Crystal record: Pt2Sb (P4/nmm)

The starting structure is that of Cu2Sb (P4/nmm), with Cu replaced by Pt.

PBE: plane-wave DFT (VASP), gave the structure
SevenNet-l3i5: machine-learned potential, relaxed for itself

Computing times, on virtual CPUs of a shared server
Method | k-points | One run
PBE (VASP) | 10×10×6 | 88 s on 1 CPU
TPSS (VASP) | 10×10×6 | 5.7 min on 1 CPU
SevenNet-l3i5 | n/a | under 1 s on 1 CPU
One run is the wall time to compute the 6-atom cell from scratch, at fixed geometry with those k-points, plus any analysis of its bands, orbitals and charges, which differs between methods.

A machine-learned potential finds that this structure, once disturbed, distorts and gains at least 88 meV per atom. The density of states is a broadened average over interpolated bands, and can be 20% or more from the value at the Fermi level itself.

The crystal is tetragonal, P4/nmm (No. 129, origin choice 1), with a = 3.997 Å, c = 7.000 Å. Its sites are Sb 2c (0, 1/2, 0.325); Pt 2a (0, 0, 0), 2c (1/2, 0, 0.286).

Property | Method and value
Formation energy (eV/atom) | PBE gives −0.191, SevenNet-l3i5 gives −0.277
Volume per atom (Å³) | PBE gives 18.64, SevenNet-l3i5 gives 18.75
Density of states at E_F (states/eV per atom) | PBE gives 0.48

It has no band gap in PBE.

At 0 K, SevenNet-l3i5 finds almost no stiffness against one strain.